Relaxed structures: WV2MoO10

A uniaxial stress strained WV2MoO10 along [100]. Positive strain is tensile. The atoms and the rest of the lattice relaxed, so that the only stress is the imposed one.

WV2MoO10 (P-4), spin-polarized, relaxed in r2SCAN (VASP):
{"group": "P-4", "cell": {"a": 6.606, "c": 4.275}, "sites": [["Mo", "1b", 0, 0, 0.5], ["O", "2g", 0, 0.5, 0.2191], ["O", "4h", 0.0457, 0.2146, 0.7374], ["O", "4h", 0.2844, 0.5464, 0.7405], ["V", "2g", 0, 0.5, 0.8417], ["W", "1d", 0.5, 0.5, 0.5]]}

WV2MoO10 (P-4), spin-polarized, relaxed in PBEsol (Quantum ESPRESSO):
{"group": "P-4", "cell": {"a": 6.58, "c": 4.334}, "sites": [["Mo", "1b", 0, 0, 0.5], ["O", "2g", 0, 0.5, 0.2103], ["O", "4h", 0.0375, 0.2168, 0.7362], ["O", "4h", 0.2828, 0.5384, 0.7398], ["V", "2g", 0, 0.5, 0.8405], ["W", "1d", 0.5, 0.5, 0.5]]}

WV2MoO10 (P-4), -1% uniaxial strain along [100], spin-polarized, relaxed in r2SCAN (VASP):
{"group": "P2", "cell": {"a": 6.54, "b": 4.307, "c": 6.592, "beta": 90.04}, "sites": [["Mo", "1a", 0, 0.4965, 0], ["O", "1b", 0, 0.7819, 0.5], ["O", "1c", 0.5, 0.2181, 0], ["O", "2e", 0.0495, 0.2613, 0.2146], ["O", "2e", 0.2144, 0.7349, 0.9505], ["O", "2e", 0.2847, 0.2621, 0.5503], ["O", "2e", 0.4497, 0.7418, 0.2845], ["V", "1b", 0, 0.1562, 0.5], ["V", "1c", 0.5, 0.8437, 0], ["W", "1d", 0.5, 0.5035, 0.5]]}

WV2MoO10 (P-4), -1% uniaxial strain along [100], spin-polarized, relaxed in PBEsol (Quantum ESPRESSO):
{"group": "P2", "cell": {"a": 6.514, "b": 4.363, "c": 6.565, "beta": 90.04}, "sites": [["Mo", "1a", 0, 0.4964, 0], ["O", "1b", 0, 0.7909, 0.5], ["O", "1c", 0.5, 0.209, 0], ["O", "2e", 0.0427, 0.2622, 0.2167], ["O", "2e", 0.2165, 0.7336, 0.9573], ["O", "2e", 0.2831, 0.263, 0.5437], ["O", "2e", 0.4563, 0.7412, 0.2829], ["V", "1b", 0, 0.1581, 0.5], ["V", "1c", 0.5, 0.8419, 0], ["W", "1d", 0.5, 0.5037, 0.5]]}

WV2MoO10 (P-4), +2% uniaxial strain along [100], other dimensions held, spin-polarized, relaxed in r2SCAN (VASP):
{"group": "P2", "cell": {"a": 6.606, "b": 4.274, "c": 6.738, "beta": 90.0}, "sites": [["Mo", "1a", 0, 0.4911, 0], ["O", "1b", 0, 0.784, 0.5], ["O", "1c", 0.5, 0.2158, 0], ["O", "2e", 0.0351, 0.2588, 0.785], ["O", "2e", 0.2148, 0.7316, 0.035], ["O", "2e", 0.2843, 0.2652, 0.4645], ["O", "2e", 0.4644, 0.7444, 0.7161], ["V", "1b", 0, 0.1614, 0.5], ["V", "1c", 0.5, 0.8385, 0], ["W", "1d", 0.5, 0.5091, 0.5]]}

WV2MoO10 (P-4), +2% uniaxial strain along [100], other dimensions held, spin-polarized, relaxed in PBEsol (Quantum ESPRESSO):
{"group": "P2", "cell": {"a": 6.58, "b": 4.333, "c": 6.712, "beta": 90.0}, "sites": [["Mo", "1a", 0, 0.4906, 0], ["O", "1b", 0, 0.7932, 0.5], ["O", "1c", 0.5, 0.2065, 0], ["O", "2e", 0.0248, 0.2599, 0.7829], ["O", "2e", 0.2169, 0.7295, 0.0247], ["O", "2e", 0.2827, 0.2668, 0.4748], ["O", "2e", 0.4748, 0.7439, 0.7177], ["V", "1b", 0, 0.1629, 0.5], ["V", "1c", 0.5, 0.8369, 0], ["W", "1d", 0.5, 0.5096, 0.5]]}
